Relaxed structures from a DFT study of interstitial Mo in ZnO (P63mc)

They can include metastable forms and reference structures, such as a clean host or a free molecule. Learned potentials proposed many of the starting structures, and made any amorphous part.

A periodic cell (MoO36Zn36, charge +3, atomic moments summing to 2.8 μB), relaxed in r2SCAN:
73
Lattice="9.7064 0 0 4.8532 8.406 0 0 0 10.4233" pbc="T T T"
Zn 11.348 4.686 0.045
Zn 6.494 7.338 0.05
Zn 3.302 1.844 0.082
Zn 9.675 1.849 0.087
Zn 4.925 4.666 0.058
Zn 8.08 4.656 0.054
O 6.48 1.895 1.826
O 9.686 7.392 1.873
O 12.978 7.395 1.872
O 4.884 4.644 2.03
O 8.088 4.637 2.027
O 11.331 4.676 2.031
O 6.483 7.382 2.023
O 3.281 1.846 2.166
O 9.678 1.846 2.162
Zn 1.623 0.834 2.359
Zn 5.02 0.806 2.416
Zn 7.948 0.815 2.421
Zn 3.249 3.806 2.537
Zn 11.332 6.577 2.51
Zn 6.483 3.684 2.623
Zn 9.716 3.795 2.569
Zn 4.842 6.505 2.638
Zn 8.115 6.496 2.638
Zn 3.424 1.746 4.342
O 5.019 0.835 4.433
O 7.935 0.836 4.434
Zn 9.532 1.736 4.394
O 11.334 6.708 4.482
O 6.486 3.705 4.593
O 4.867 6.498 4.607
O 8.104 6.496 4.608
O 1.627 0.955 4.654
O 3.135 3.669 4.681
O 9.838 3.663 4.684
Zn 11.339 4.977 5.075
Zn 4.866 4.625 5.237
Zn 8.107 4.625 5.234
Zn 9.677 7.478 5.231
Zn 12.998 7.474 5.223
Zn 6.477 1.863 5.251
Zn 6.486 7.419 5.261
Mo 1.645 2.638 6.083
O 11.356 4.522 7.145
O 6.487 1.83 7.201
O 4.867 4.628 7.194
O 8.119 4.621 7.189
O 6.493 7.439 7.223
O 9.715 7.436 7.183
O 12.967 7.438 7.177
O 3.116 1.881 7.344
O 9.862 1.863 7.302
Zn 4.831 0.914 7.765
Zn 8.14 0.915 7.764
Zn 6.491 3.712 7.817
Zn 4.873 6.489 7.814
Zn 8.102 6.478 7.818
Zn 11.341 6.522 7.779
Zn 9.619 3.746 8.004
Zn 3.372 3.768 8.031
Zn 1.631 0.729 8.137
O 11.343 6.49 9.731
O 4.838 0.913 9.755
O 8.141 0.916 9.751
O 6.497 3.74 9.777
O 4.885 6.491 9.777
O 8.097 6.484 9.778
O 9.731 3.711 9.928
O 3.266 3.716 9.954
O 1.634 0.89 10.073
Zn 6.49 1.855 10.268
Zn 9.715 7.431 10.319
Zn 12.971 7.433 10.319

A periodic cell (MoO36Zn36, charge +2, atomic moments summing to 1.8 μB), relaxed in r2SCAN:
73
Lattice="9.7064 0 0 4.8532 8.406 0 0 0 10.4233" pbc="T T T"
Zn 3.233 1.834 0.008
Zn 9.682 1.824 0.036
Zn 6.496 1.885 0.042
Zn 4.793 4.609 0.002
Zn 11.317 4.648 0.01
Zn 12.986 7.44 0.044
Zn 8.851 6.966 1.449
O 10.43 7.87 1.492
O 3.214 1.737 1.987
O 9.704 1.84 2.006
O 6.518 1.903 1.998
O 7.934 4.547 2.04
O 4.703 4.557 1.977
O 11.226 4.675 1.988
O 6.298 7.358 2.036
O 13.008 7.457 2
Zn 1.571 0.889 2.637
Zn 8.075 0.903 2.609
Zn 4.91 0.951 2.605
Zn 3.085 3.621 2.579
Zn 9.665 3.677 2.632
Zn 11.375 6.538 2.602
Zn 6.23 3.613 2.715
Zn 4.641 6.353 2.713
Mo 7.384 6.105 3.064
O 3.177 3.679 4.546
O 1.566 0.841 4.601
O 4.818 0.876 4.566
O 8.072 0.906 4.578
O 9.622 3.696 4.597
O 11.272 6.503 4.563
O 6.42 3.721 4.669
O 4.826 6.47 4.667
O 7.981 6.454 4.849
Zn 3.181 1.82 5.181
Zn 6.457 1.81 5.2
Zn 11.274 4.614 5.179
Zn 9.701 7.447 5.248
Zn 12.896 7.461 5.199
Zn 9.678 1.826 5.253
Zn 4.753 4.593 5.291
Zn 8.059 4.463 5.46
Zn 6.289 7.51 5.464
O 3.157 1.831 7.141
O 11.278 4.586 7.141
O 9.687 1.825 7.221
O 6.494 1.861 7.156
O 4.8 4.611 7.244
O 9.721 7.458 7.238
O 12.97 7.456 7.155
O 8.073 4.639 7.374
O 6.462 7.423 7.375
Zn 4.824 1.005 7.669
Zn 11.392 6.444 7.67
Zn 8.064 0.891 7.838
Zn 3.171 3.671 7.832
Zn 1.587 0.925 7.89
Zn 6.405 3.68 7.877
Zn 9.717 3.665 7.888
Zn 4.792 6.465 7.879
Zn 8.119 6.521 7.881
O 4.865 1.108 9.638
O 11.496 6.423 9.638
O 8.069 0.893 9.812
O 3.187 3.682 9.799
O 6.456 3.753 9.84
O 4.877 6.476 9.84
O 1.605 0.894 9.863
O 9.694 3.7 9.863
Zn 10.122 7.689 9.882
O 8.235 6.596 9.959
Zn 8.078 4.621 10.37
Zn 6.441 7.441 10.372

A periodic cell (MoO36Zn36, charge +6), relaxed in r2SCAN:
73
Lattice="9.7064 0 0 4.8532 8.406 0 0 0 10.4233" pbc="T T T"
Zn 4.956 4.779 0.001
O 3.199 2.109 1.359
Zn 3.23 0.285 1.826
O 6.446 1.869 1.926
O 9.707 1.875 1.925
O 8.074 4.581 1.876
O 4.848 4.689 1.932
O 11.297 4.695 1.926
O 12.929 7.511 1.955
O 6.545 7.555 1.992
O 9.617 7.555 1.985
Zn 8.081 0.977 2.547
Zn 3.214 3.838 2.538
Zn 6.446 3.729 2.583
Zn 9.698 3.735 2.581
Zn 4.766 6.503 2.601
Zn 11.386 6.5 2.603
Zn 8.067 6.246 2.733
Zn 0.985 0.719 2.996
Zn 5.471 0.714 3.005
O 8.082 0.98 4.516
O 3.225 3.753 4.509
O 6.473 3.768 4.532
O 9.689 3.768 4.531
O 4.85 6.605 4.528
O 11.313 6.605 4.532
O 8.081 6.535 4.602
O 1.587 0.928 4.768
O 4.865 0.925 4.775
Zn 3.226 1.898 4.871
Zn 4.882 4.724 5.121
Zn 11.282 4.724 5.121
Zn 12.938 7.527 5.196
Zn 6.568 1.986 5.277
Zn 9.598 1.988 5.276
Zn 8.083 4.653 5.252
Zn 6.472 7.367 5.289
Zn 9.692 7.362 5.292
O 4.871 4.705 7.099
O 11.277 4.703 7.1
O 12.926 7.505 7.149
O 6.472 1.915 7.219
O 9.661 1.917 7.22
O 8.071 4.693 7.198
O 6.471 7.46 7.244
O 9.668 7.456 7.247
Zn 1.504 0.905 7.532
Zn 4.92 0.903 7.517
Zn 3.223 3.897 7.465
Zn 8.065 0.924 7.821
Zn 6.458 3.789 7.791
Zn 9.684 3.791 7.789
Zn 4.797 6.554 7.767
Zn 11.344 6.554 7.76
O 3.216 1.922 7.85
Zn 8.066 6.512 7.854
O 3.236 3.792 9.732
O 11.357 6.584 9.743
O 1.687 1.003 9.833
O 4.753 1.02 9.84
O 8.08 0.959 9.787
O 6.438 3.756 9.758
O 9.736 3.756 9.757
O 4.811 6.575 9.751
O 8.082 6.601 9.848
Mo 3.228 2.004 9.886
Zn 8.086 4.668 10.342
Zn 6.553 1.949 10.408
Zn 9.611 1.948 10.407
Zn 11.214 4.788 10.418
Zn 6.404 7.371 10.376
Zn 9.76 7.365 10.371
Zn 12.938 7.521 10.413

A periodic cell (MoO36Zn36, charge +5, atomic moments summing to 0.9 μB), relaxed in r2SCAN:
73
Lattice="9.7064 0 0 4.8532 8.406 0 0 0 10.4233" pbc="T T T"
O 3.205 2.118 1.415
Zn 3.248 0.308 1.808
O 6.468 1.886 1.932
O 9.701 1.888 1.938
O 8.078 4.596 1.885
O 4.862 4.705 1.94
O 11.295 4.711 1.931
O 9.623 7.546 1.98
O 12.937 7.517 1.954
O 6.557 7.561 1.992
Zn 3.22 3.815 2.502
Zn 8.085 0.976 2.555
Zn 6.449 3.745 2.586
Zn 9.708 3.753 2.581
Zn 4.779 6.512 2.595
Zn 11.388 6.51 2.6
Zn 8.082 6.276 2.72
Zn 1.025 0.748 2.981
Zn 5.451 0.741 2.974
O 8.081 0.982 4.523
O 3.227 3.749 4.484
O 6.472 3.768 4.54
O 9.695 3.776 4.535
O 4.85 6.604 4.527
O 11.321 6.605 4.532
O 8.088 6.537 4.602
O 1.587 0.932 4.774
O 4.864 0.925 4.754
Zn 3.23 1.908 4.929
Zn 4.865 4.717 5.123
Zn 11.304 4.721 5.125
Zn 12.941 7.528 5.2
Zn 6.551 1.979 5.279
Zn 9.595 1.994 5.274
Zn 8.084 4.656 5.255
Zn 6.472 7.364 5.283
Zn 9.703 7.374 5.29
O 4.867 4.709 7.091
O 11.287 4.701 7.095
O 6.48 1.916 7.215
O 9.656 1.918 7.216
O 8.074 4.691 7.203
O 9.685 7.448 7.237
O 6.467 7.453 7.235
O 12.931 7.507 7.153
Zn 1.518 0.911 7.509
Zn 4.932 0.898 7.594
Zn 3.228 3.899 7.592
Zn 8.066 0.928 7.828
O 3.217 1.899 7.754
Zn 6.45 3.791 7.795
Zn 9.696 3.793 7.797
Zn 4.801 6.545 7.773
Zn 8.074 6.521 7.845
Zn 11.351 6.542 7.765
O 3.231 3.803 9.708
O 11.356 6.567 9.749
O 1.595 0.973 9.828
O 4.791 0.994 9.799
O 8.057 0.958 9.794
O 6.439 3.764 9.764
O 9.726 3.764 9.766
O 4.804 6.555 9.758
O 8.083 6.607 9.84
Mo 3.162 1.919 9.859
Zn 8.081 4.678 10.348
Zn 6.508 1.943 10.402
Zn 9.582 1.955 10.413
Zn 4.897 4.731 10.419
Zn 11.263 4.748 10.411
Zn 6.396 7.358 10.376
Zn 9.768 7.395 10.354
Zn 12.935 7.515 10.408

A periodic cell (MoO70Zn70, charge +4, atomic moments summing to 1.8 μB), relaxed in r2SCAN:
141
Lattice="9.7064 5.604 -5.2116 3.2355 11.208 5.2116 11.3242 -2.802 5.2116" pbc="T T T"
O 8.079 4.647 -3.209
O 11.311 4.655 -3.178
O 9.702 7.441 -3.234
Zn 6.467 3.715 -2.576
Zn 9.689 3.719 -2.571
Zn 8.089 6.509 -2.599
Zn 11.289 6.509 -2.568
O 1.632 0.932 -0.585
O 6.487 3.7 -0.609
O 9.7 3.718 -0.597
O 12.943 3.722 -0.591
O 16.183 3.7 -0.602
O 8.115 6.519 -0.631
O 9.703 9.35 -0.638
O 12.923 9.358 -0.567
O 11.317 6.525 -0.536
O 14.565 6.511 -0.537
O 11.318 12.144 -0.534
Zn 12.947 7.472 -0.255
Zn 6.456 1.852 0.027
Zn 9.698 1.853 0.007
Zn 12.95 1.864 0.04
Zn 4.884 4.601 0.012
Zn 11.315 4.618 0.005
Zn 14.568 4.613 0.016
Zn 17.823 4.622 -0.022
Zn 8.082 4.66 -0.002
Zn 6.544 7.479 0
Zn 9.677 7.496 -0.009
Zn 16.217 7.473 -0.021
Zn 8.098 10.289 0.009
Zn 14.568 10.312 -0.009
Zn 3.234 1.873 0.075
Zn 11.28 10.256 0.065
Zn 12.95 13.087 0.059
O 4.833 -0.939 2.011
O 6.464 1.844 2.008
O 9.697 1.812 1.977
O 16.174 1.83 1.998
O 12.937 1.861 2.026
O 1.614 4.613 1.973
O 11.304 4.625 2.022
O 14.568 4.622 2.025
O 4.828 4.678 1.988
O 8.051 4.68 1.973
O 17.826 4.667 1.951
O 6.442 7.496 1.967
O 9.662 7.499 1.981
O 16.222 7.491 1.97
O 19.44 7.486 1.957
O 8.088 10.296 1.976
O 11.293 10.274 2.026
O 14.595 10.297 1.976
O 17.809 10.29 1.956
O 9.683 13.064 2.005
O 12.929 13.061 2.014
O 16.158 13.087 1.975
O 3.228 1.845 2.076
Zn 11.209 6.489 2.444
Zn 14.676 6.484 2.44
Zn 9.625 3.678 2.531
Zn 16.249 3.692 2.546
Zn 12.957 9.479 2.492
Zn 4.87 0.908 2.642
Zn 8.079 0.902 2.614
Zn 11.316 0.913 2.619
Zn 14.559 0.918 2.643
Zn 3.25 3.724 2.622
Zn 6.453 3.719 2.591
Zn 12.934 3.713 2.617
Zn 4.893 6.517 2.618
Zn 8.045 6.535 2.594
Zn 17.84 6.521 2.579
Zn 21.003 6.486 2.599
O 12.944 7.478 2.582
Zn 6.517 9.343 2.635
Zn 19.36 9.315 2.615
Zn 9.668 9.356 2.637
Zn 16.204 9.354 2.6
Zn 17.729 12.137 2.632
Zn 11.297 12.163 2.632
Zn 14.56 12.169 2.632
Zn 16.167 14.934 2.644
Zn 8.069 12.15 2.653
O 9.728 -1.913 4.532
O 9.564 3.658 4.522
O 16.311 3.662 4.536
O 8.074 0.881 4.58
O 11.329 0.932 4.593
O 14.552 0.939 4.623
O 6.42 3.72 4.568
O 8.055 6.529 4.568
O 11.29 6.51 4.6
O 14.586 6.503 4.601
O 17.817 6.529 4.557
O 4.826 6.561 4.569
O 3.24 9.347 4.623
O 6.457 9.345 4.597
O 9.691 9.336 4.608
O 16.173 9.328 4.575
O 19.419 9.349 4.565
O 12.944 9.404 4.65
O 8.067 12.144 4.625
O 11.315 12.138 4.6
O 14.565 12.146 4.601
O 17.787 12.132 4.595
O 21.044 12.14 4.611
O 12.938 3.837 4.682
Mo 12.942 7.511 4.703
Zn 11.119 4.503 5.074
Zn 14.755 4.499 5.091
Zn 11.32 -0.951 5.21
Zn 9.679 1.794 5.199
Zn 12.932 1.854 5.211
Zn 8.006 4.67 5.195
Zn 6.445 7.487 5.22
Zn 9.577 7.506 5.238
Zn 16.296 7.504 5.23
Zn 17.809 10.275 5.23
Zn 4.875 10.291 5.285
Zn 8.053 10.288 5.25
Zn 11.216 10.343 5.276
Zn 14.668 10.345 5.275
Zn 21.003 10.275 5.267
Zn 19.391 13.053 5.255
Zn 22.654 13.081 5.265
Zn 12.939 5.519 6.471
O 12.941 7.418 6.931
O 11.345 4.688 7.165
O 14.529 4.688 7.176
O 9.638 7.49 7.182
O 16.234 7.508 7.176
O 11.315 10.222 7.215
O 14.57 10.237 7.214
O 17.796 10.278 7.194
Zn 12.947 9.32 7.787
Zn 11.136 6.625 7.942
Zn 9.67 9.354 7.857
Zn 16.213 9.37 7.878
Zn 12.921 3.502 8.018
Zn 14.763 6.615 7.954

A periodic cell (MoO70Zn70, charge +2, atomic moments summing to 1.8 μB), relaxed in r2SCAN:
141
Lattice="9.7064 5.604 -5.2116 3.2355 11.208 5.2116 11.3242 -2.802 5.2116" pbc="T T T"
O 11.346 4.617 -3.275
O 8.092 4.697 -3.161
O 9.744 7.496 -3.162
Zn 11.416 6.483 -2.772
Zn 6.455 3.74 -2.589
Zn 9.728 3.766 -2.574
Zn 8.118 6.557 -2.571
O 11.513 6.463 -0.79
O 9.732 9.543 -0.791
O 1.622 0.94 -0.604
O 6.464 3.743 -0.598
O 12.958 3.728 -0.584
O 16.201 3.74 -0.612
O 9.709 3.753 -0.584
O 14.607 6.514 -0.642
O 12.919 9.33 -0.634
O 16.148 9.323 -0.594
O 14.526 12.13 -0.594
O 11.324 12.198 -0.645
O 8.227 6.62 -0.462
Zn 10.119 7.713 -0.547
Zn 3.271 1.873 -0.057
Zn 6.458 1.847 -0.011
Zn 9.708 1.868 0.037
Zn 12.946 1.86 0.025
Zn 8.08 4.644 -0.046
Zn 4.828 4.658 0.012
Zn 11.347 4.678 -0.001
Zn 14.583 4.662 0.022
Zn 17.806 4.669 0.05
Zn 16.195 7.424 0.038
Zn 6.443 7.483 -0.042
Zn 13.026 7.466 0.031
Zn 8.105 10.292 -0.001
Zn 11.357 10.354 0.028
Zn 12.905 13.118 0.039
Zn 14.517 10.252 0.062
Zn 8.899 7.009 1.519
O 10.485 7.922 1.5
O 3.296 1.87 1.917
O 19.376 7.522 1.935
O 6.45 1.738 1.958
O 9.695 1.887 2.015
O 12.925 1.88 2.003
O 16.178 1.871 1.996
O 7.903 4.493 2.029
O 4.805 4.645 1.996
O 11.282 4.734 1.973
O 14.57 4.662 1.998
O 6.216 7.407 2.032
O 13.142 7.493 1.985
O 16.241 7.481 2.002
O 8.119 10.21 1.973
O 14.578 10.289 2.011
O 11.438 10.439 1.982
O 9.701 13.091 1.994
O 12.976 13.131 2.002
O 17.819 4.664 2.051
O 17.768 10.272 2.075
O 16.158 13.059 2.078
Zn 21.026 6.648 2.439
Zn 4.823 0.836 2.607
Zn 8.102 0.894 2.621
Zn 11.318 0.927 2.616
Zn 14.552 0.934 2.588
Zn 3.16 3.695 2.604
Zn 9.723 3.739 2.615
Zn 16.173 3.722 2.624
Zn 12.92 3.757 2.58
Zn 17.83 6.545 2.636
Zn 11.511 6.597 2.585
Zn 12.949 9.348 2.608
Zn 6.478 9.36 2.617
Zn 9.846 9.473 2.584
Zn 8.093 12.117 2.581
Zn 6.242 3.484 2.667
Zn 4.513 6.468 2.668
Zn 14.671 6.512 2.655
Zn 16.143 9.324 2.676
Zn 19.401 9.349 2.666
Zn 14.523 12.126 2.678
Zn 17.802 12.149 2.658
Zn 11.352 12.253 2.655
Zn 16.177 14.935 2.666
Mo 7.295 6.08 2.967
O 11.309 6.559 4.535
O 9.715 9.32 4.534
O 9.718 -1.86 4.635
O 8.101 0.92 4.594
O 11.33 0.94 4.606
O 14.565 0.939 4.562
O 16.18 3.73 4.615
O 9.675 3.772 4.576
O 12.913 3.768 4.553
O 14.572 6.542 4.62
O 17.809 6.535 4.627
O 6.482 9.298 4.577
O 12.934 9.337 4.584
O 16.168 9.338 4.64
O 3.228 9.36 4.591
O 19.41 9.359 4.627
O 8.1 12.105 4.554
O 14.551 12.139 4.641
O 11.331 12.153 4.62
O 17.807 12.151 4.625
O 21.044 12.164 4.597
O 7.985 6.482 4.72
Zn 11.332 -0.924 5.232
Zn 9.707 1.88 5.173
Zn 12.962 1.9 5.153
Zn 11.312 4.697 5.205
Zn 14.533 4.672 5.198
Zn 9.718 7.482 5.201
Zn 12.942 7.479 5.218
Zn 16.177 7.477 5.248
Zn 4.86 10.273 5.174
Zn 8.103 10.253 5.203
Zn 11.329 10.272 5.218
Zn 14.538 10.263 5.247
Zn 17.788 10.284 5.239
Zn 21.03 10.301 5.229
Zn 19.428 13.086 5.235
Zn 22.653 13.087 5.26
Zn 8.073 4.504 5.385
Zn 6.314 7.545 5.388
O 12.971 1.923 7.128
O 11.255 4.703 7.172
O 14.432 4.721 7.167
O 9.682 7.463 7.163
O 12.918 7.488 7.19
O 16.185 7.459 7.227
O 8.081 10.204 7.171
O 11.323 10.25 7.191
O 14.545 10.269 7.225
O 17.794 10.259 7.215
Zn 12.839 3.762 7.816
Zn 11.31 6.561 7.832
Zn 14.529 6.573 7.831
Zn 9.716 9.322 7.834
Zn 16.166 9.344 7.83
Zn 12.932 9.337 7.863

A periodic cell (MoO70Zn70, charge +6), relaxed in r2SCAN:
141
Lattice="9.7064 5.604 -5.2116 3.2355 11.208 5.2116 11.3242 -2.802 5.2116" pbc="T T T"
O 8.073 4.649 -3.204
O 11.267 4.638 -3.243
O 9.674 7.407 -3.234
Zn 6.468 3.721 -2.553
Zn 9.677 3.715 -2.553
Zn 8.058 6.518 -2.562
Zn 11.266 6.483 -2.594
O 9.74 9.333 -0.659
O 1.619 0.924 -0.604
O 6.477 3.731 -0.6
O 9.705 3.724 -0.6
O 12.956 3.725 -0.635
O 16.204 3.708 -0.626
O 8.077 6.524 -0.596
O 11.305 6.51 -0.558
O 14.593 6.51 -0.568
O 12.952 9.346 -0.587
O 11.306 12.151 -0.637
Zn 12.951 7.444 -0.403
Zn 6.457 1.876 0.018
Zn 9.709 1.871 0.027
Zn 12.971 1.878 0.014
Zn 4.866 4.647 -0.008
Zn 11.328 4.606 0.003
Zn 14.575 4.615 0
Zn 8.092 4.655 0.019
Zn 17.8 4.667 0.012
Zn 6.473 7.459 -0.008
Zn 9.668 7.485 -0.016
Zn 16.232 7.478 -0.023
Zn 8.138 10.269 -0.04
Zn 11.313 10.261 0.017
Zn 14.598 10.285 -0.024
Zn 3.241 1.86 0.075
Zn 12.925 13.035 0.073
O 1.628 4.542 1.921
O 19.446 7.441 1.932
O 8.213 10.337 1.924
O 16.034 13.126 1.914
O 4.826 -0.945 1.967
O 6.485 1.851 1.994
O 9.724 1.854 1.994
O 12.973 1.856 1.978
O 16.202 1.858 1.979
O 17.783 4.637 1.978
O 4.85 4.651 1.977
O 8.096 4.666 1.991
O 11.344 4.651 2.006
O 14.553 4.655 2
O 6.407 7.512 1.979
O 9.695 7.486 1.992
O 16.204 7.478 1.986
O 11.376 10.274 1.992
O 14.598 10.281 1.974
O 17.866 10.321 1.962
O 9.702 13.082 2.008
O 12.888 13.079 1.992
O 3.225 1.808 2.08
Zn 11.287 6.513 2.36
Zn 14.614 6.514 2.383
Zn 12.992 9.368 2.414
Zn 8.045 6.529 2.544
Zn 16.233 9.357 2.544
Zn 4.905 0.898 2.603
Zn 8.105 0.938 2.608
Zn 11.349 0.939 2.591
Zn 14.587 0.924 2.623
Zn 3.269 3.698 2.597
Zn 6.492 3.719 2.597
Zn 9.698 3.721 2.603
Zn 12.95 3.704 2.622
Zn 16.179 3.719 2.623
Zn 4.882 6.457 2.623
Zn 17.835 6.495 2.559
Zn 21.019 6.451 2.581
Zn 19.361 9.223 2.609
Zn 6.712 9.359 2.576
Zn 9.758 9.357 2.589
Zn 11.297 12.146 2.638
Zn 8.077 12.171 2.646
Zn 14.491 12.159 2.612
Zn 17.52 12.166 2.598
Zn 16.147 14.967 2.605
O 12.947 7.452 2.78
Zn 20.126 11.846 2.781
O 3.103 9.285 4.425
O 21.137 12.069 4.436
O 8.031 6.533 4.526
O 17.85 6.511 4.536
O 6.42 9.349 4.528
O 16.189 9.355 4.526
O 17.843 12.138 4.54
O 9.709 -1.887 4.552
O 8.103 0.91 4.578
O 11.327 0.904 4.558
O 14.581 0.902 4.594
O 6.482 3.733 4.585
O 9.718 3.75 4.599
O 12.94 3.736 4.622
O 16.159 3.745 4.611
O 4.801 6.548 4.565
O 9.697 9.354 4.562
O 19.422 9.352 4.55
O 8.078 12.141 4.61
O 11.332 12.148 4.598
O 14.57 12.157 4.579
O 12.947 9.25 4.736
O 11.393 6.582 4.778
O 14.496 6.582 4.767
Mo 12.941 7.476 5.045
Zn 11.326 -0.941 5.224
Zn 9.72 1.841 5.158
Zn 12.95 1.801 5.152
Zn 8.089 4.679 5.181
Zn 6.42 7.486 5.163
Zn 9.504 7.549 5.179
Zn 16.388 7.555 5.164
Zn 8.044 10.286 5.213
Zn 17.82 10.286 5.218
Zn 11.312 4.521 5.291
Zn 14.561 4.508 5.303
Zn 21.008 10.208 5.304
Zn 4.867 10.304 5.252
Zn 11.167 10.378 5.278
Zn 14.726 10.38 5.255
Zn 19.395 13.102 5.265
Zn 22.635 13.168 5.326
O 12.963 7.494 6.859
O 9.458 7.542 7.12
O 16.416 7.575 7.106
O 11.315 10.238 7.198
O 14.583 10.243 7.179
O 17.815 10.291 7.167
O 11.426 4.731 7.272
O 14.454 4.739 7.276
Zn 9.668 9.368 7.845
Zn 12.954 9.455 7.846
Zn 12.933 3.456 7.867
Zn 15.371 6.325 7.941
Zn 16.23 9.399 7.872
Zn 12.912 5.964 8.291

A periodic cell (MoO70Zn70, charge +3, atomic moments summing to 2.8 μB), relaxed in r2SCAN:
141
Lattice="9.7064 5.604 -5.2116 3.2355 11.208 5.2116 11.3242 -2.802 5.2116" pbc="T T T"
O 8.081 4.581 -3.301
O 11.322 4.617 -3.249
O 9.641 7.476 -3.071
Zn 11.314 6.475 -2.859
Zn 7.861 6.423 -2.812
Zn 6.443 3.696 -2.646
Zn 9.692 3.69 -2.617
Zn 9.47 7.348 -0.86
Zn 13.161 7.356 -0.887
O 7.879 6.418 -0.782
O 14.76 6.442 -0.766
O 6.447 3.705 -0.674
O 11.332 12.401 -0.718
O 9.713 3.748 -0.648
O 16.165 3.72 -0.645
O 19.411 3.749 -0.564
O 12.923 3.75 -0.634
O 11.318 6.608 -0.619
O 9.822 9.294 -0.576
O 12.82 9.3 -0.584
O 1.633 0.968 -0.497
Zn 11.32 10.644 -0.2
Zn 6.52 1.85 -0.073
Zn 17.75 4.696 -0.067
Zn 3.292 1.886 0.029
Zn 9.729 1.865 -0.018
Zn 12.946 1.874 0.023
Zn 8.059 4.603 -0.021
Zn 14.565 4.63 -0.006
Zn 4.878 4.691 -0.034
Zn 11.318 4.659 0.016
Zn 6.392 7.479 -0.024
Zn 16.238 7.502 0.009
Zn 8.087 10.266 0.011
Zn 14.552 10.257 0.013
Zn 13.031 13.152 -0.009
Mo 11.331 8.287 0.77
O 6.568 1.91 1.9
O 8.113 4.689 1.939
O 17.695 4.717 1.915
O 6.518 7.476 1.937
O 11.329 10.145 1.856
O 17.774 10.281 1.945
O 16.175 13.056 1.935
O 9.747 1.864 1.955
O 12.95 1.866 2.003
O 16.164 1.871 1.985
O 1.62 4.747 2.008
O 4.881 4.689 1.96
O 11.312 4.657 1.974
O 14.501 4.718 1.956
O 9.85 7.519 2.001
O 12.788 7.542 2.031
O 16.126 7.499 1.967
O 19.378 7.489 2.005
O 8.088 10.277 1.974
O 14.557 10.277 1.969
O 9.71 13.015 1.962
O 12.946 13.027 1.953
O 3.292 1.871 2.142
Zn 5.079 0.833 2.419
Zn 3.25 3.85 2.508
Zn 8.149 6.556 2.523
Zn 14.489 6.588 2.543
Zn 21.022 6.647 2.518
Zn 8.145 0.949 2.606
Zn 14.562 0.934 2.632
Zn 9.691 3.712 2.596
Zn 12.937 3.727 2.608
Zn 6.501 3.756 2.583
Zn 16.106 3.753 2.574
Zn 4.891 6.567 2.575
Zn 17.74 6.556 2.601
Zn 6.45 9.337 2.566
Zn 16.186 9.357 2.623
Zn 19.371 9.371 2.618
Zn 8.075 12.144 2.624
Zn 11.336 12.116 2.572
Zn 14.583 12.145 2.619
Zn 17.774 12.129 2.624
Zn 16.183 14.895 2.606
Zn 11.339 0.949 2.658
Zn 9.604 9.383 2.734
Zn 11.324 6.377 2.823
Zn 13.051 9.402 2.772
O 16.127 3.74 4.546
O 4.841 6.498 4.55
O 8.108 6.544 4.502
O 14.545 6.589 4.528
O 6.469 9.305 4.541
O 11.362 12.107 4.527
O 14.561 0.932 4.635
O 8.118 0.96 4.57
O 6.437 3.742 4.554
O 9.684 3.746 4.566
O 12.923 3.762 4.586
O 17.811 6.542 4.577
O 9.738 9.346 4.641
O 19.414 9.317 4.596
O 3.267 9.379 4.55
O 16.181 9.359 4.59
O 8.096 12.117 4.618
O 14.578 12.141 4.586
O 17.778 12.128 4.597
O 20.992 12.186 4.565
O 11.329 0.953 4.657
O 11.333 6.541 4.719
O 12.972 9.37 4.681
Zn 22.647 13.045 5.139
Zn 11.294 -0.908 5.237
Zn 9.695 1.902 5.228
Zn 12.959 1.906 5.196
Zn 11.289 4.639 5.243
Zn 8.069 4.69 5.181
Zn 14.547 4.726 5.155
Zn 6.482 7.433 5.17
Zn 9.674 7.464 5.243
Zn 16.173 7.494 5.193
Zn 8.066 10.229 5.187
Zn 4.885 10.254 5.18
Zn 17.793 10.27 5.249
Zn 20.959 10.359 5.204
Zn 19.378 13.085 5.217
Zn 12.968 7.491 5.277
Zn 11.347 10.289 5.283
Zn 14.611 10.306 5.301
O 14.616 4.713 7.134
O 8.079 10.208 7.149
O 11.282 4.679 7.201
O 9.672 7.455 7.197
O 12.939 7.488 7.24
O 16.189 7.515 7.178
O 11.321 10.279 7.241
O 17.792 10.274 7.232
O 14.576 10.282 7.274
Zn 12.967 3.878 7.718
Zn 11.3 6.554 7.8
Zn 14.581 6.566 7.792
Zn 9.711 9.303 7.813
Zn 16.188 9.349 7.901
Zn 12.945 9.353 7.865
